Relaxed structures: Ga2Al2P3As

In Ga2Al2P3As, a fraction x of the Al atoms was replaced by In. Every composition used one cell of 8 atoms with 2 of these sites, and the atoms and the lattice relaxed.

Ga2Al2P3As (Cmm2), relaxed in HSE06 (VASP):
{"group": "Cmm2", "cell": {"a": 7.803, "b": 7.804, "c": 5.514}, "sites": [["Al", "4d", 0.2453, 0, 0.4958], ["As", "2b", 0, 0.5, 0.7484], ["Ga", "4e", 0, 0.2464, 0.0041], ["P", "2a", 0, 0, 0.7503], ["P", "4c", 0.25, 0.25, 0.2508]]}

Ga2Al2P3As (Cmm2), relaxed in PBEsol (VASP):
{"group": "Cmm2", "cell": {"a": 7.79, "b": 7.792, "c": 5.505}, "sites": [["Al", "4d", 0.2449, 0, 0.4955], ["As", "2b", 0, 0.5, 0.7489], ["Ga", "4e", 0, 0.2463, 0.0043], ["P", "2a", 0, 0, 0.7517], ["P", "4c", 0.25, 0.25, 0.2498]]}

Ga2Al2P3As (Cmm2), relaxed in HSEsol (VASP):
{"group": "Cmm2", "cell": {"a": 7.755, "b": 7.757, "c": 5.481}, "sites": [["Al", "4d", 0.2454, 0, 0.4958], ["As", "2b", 0, 0.5, 0.7493], ["Ga", "4e", 0, 0.2464, 0.0041], ["P", "2a", 0, 0, 0.7513], ["P", "4c", 0.25, 0.25, 0.2498]]}

Ga2Al2P3As (Cmm2), relaxed in BLYP+D3(BJ) (SIESTA):
{"group": "Cmm2", "cell": {"a": 7.825, "b": 7.828, "c": 5.524}, "sites": [["Al", "4e", 0, 0.245, 0.5044], ["As", "2b", 0, 0.5, 0.2533], ["Ga", "4d", 0.2463, 0, 0.9957], ["P", "2a", 0, 0, 0.2515], ["P", "4c", 0.25, 0.25, 0.7475]]}

Ga2AlInP3As (Cm), relaxed in HSE06 (VASP):
{"group": "Cm", "cell": {"a": 7.94, "b": 7.95, "c": 5.633, "beta": 90.11}, "sites": [["Al", "2a", 0.2455, 0, 0.505], ["As", "2a", 0.4893, 0, 0.2408], ["Ga", "4b", 0.0005, 0.2459, 0.9961], ["In", "2a", 0.2539, 0.5, 0.5035], ["P", "2a", 0.0102, 0, 0.24], ["P", "4b", 0.25, 0.2399, 0.7593]]}

Ga2AlInP3As (Cm), relaxed in PBEsol (VASP):
{"group": "Cm", "cell": {"a": 7.912, "b": 7.925, "c": 5.624, "beta": 90.11}, "sites": [["Al", "2a", 0.2451, 0, 0.5055], ["As", "2a", 0.4892, 0, 0.2401], ["Ga", "4b", 0.0006, 0.2457, 0.9958], ["In", "2a", 0.2542, 0.5, 0.5036], ["P", "2a", 0.0101, 0, 0.2388], ["P", "4b", 0.2501, 0.2401, 0.7602]]}

Ga2AlInP3As (Cm), relaxed in HSEsol (VASP):
{"group": "Cm", "cell": {"a": 7.876, "b": 7.888, "c": 5.595, "beta": 90.11}, "sites": [["Al", "2a", 0.2455, 0, 0.5049], ["As", "2a", 0.4895, 0, 0.2402], ["Ga", "4b", 0.0005, 0.246, 0.9961], ["In", "2a", 0.254, 0.5, 0.5035], ["P", "2a", 0.0098, 0, 0.2391], ["P", "4b", 0.25, 0.2403, 0.76]]}

Ga2AlInP3As (Cm), relaxed in BLYP+D3(BJ) (SIESTA):
{"group": "Cm", "cell": {"a": 7.975, "b": 7.986, "c": 5.656, "beta": 90.14}, "sites": [["Al", "2a", 0.2452, 0, 0.5052], ["As", "2a", 0.4884, 0, 0.2419], ["Ga", "4b", 0.0005, 0.246, 0.996], ["In", "2a", 0.2544, 0.5, 0.5036], ["P", "2a", 0.0113, 0, 0.2403], ["P", "4b", 0.2499, 0.2388, 0.7585]]}

Ga2In2P3As (Cmm2), relaxed in HSE06 (VASP):
{"group": "Cmm2", "cell": {"a": 8.061, "b": 8.086, "c": 5.76}, "sites": [["As", "2b", 0, 0.5, 0.7708], ["Ga", "4e", 0, 0.2451, 0.0037], ["In", "4d", 0.2467, 0, 0.4957], ["P", "2a", 0, 0, 0.7699], ["P", "4c", 0.25, 0.25, 0.2302]]}

Ga2In2P3As (Cmm2), relaxed in PBEsol (VASP):
{"group": "Cmm2", "cell": {"a": 8.039, "b": 8.066, "c": 5.744}, "sites": [["As", "2b", 0, 0.5, 0.7718], ["Ga", "4e", 0, 0.2448, 0.0039], ["In", "4d", 0.2466, 0, 0.4954], ["P", "2a", 0, 0, 0.7707], ["P", "4c", 0.25, 0.25, 0.2294]]}

Ga2In2P3As (Cmm2), relaxed in HSEsol (VASP):
{"group": "Cmm2", "cell": {"a": 7.997, "b": 8.022, "c": 5.714}, "sites": [["As", "2b", 0, 0.5, 0.7711], ["Ga", "4e", 0, 0.2453, 0.0037], ["In", "4d", 0.2466, 0, 0.4957], ["P", "2a", 0, 0, 0.7704], ["P", "4c", 0.25, 0.25, 0.2299]]}
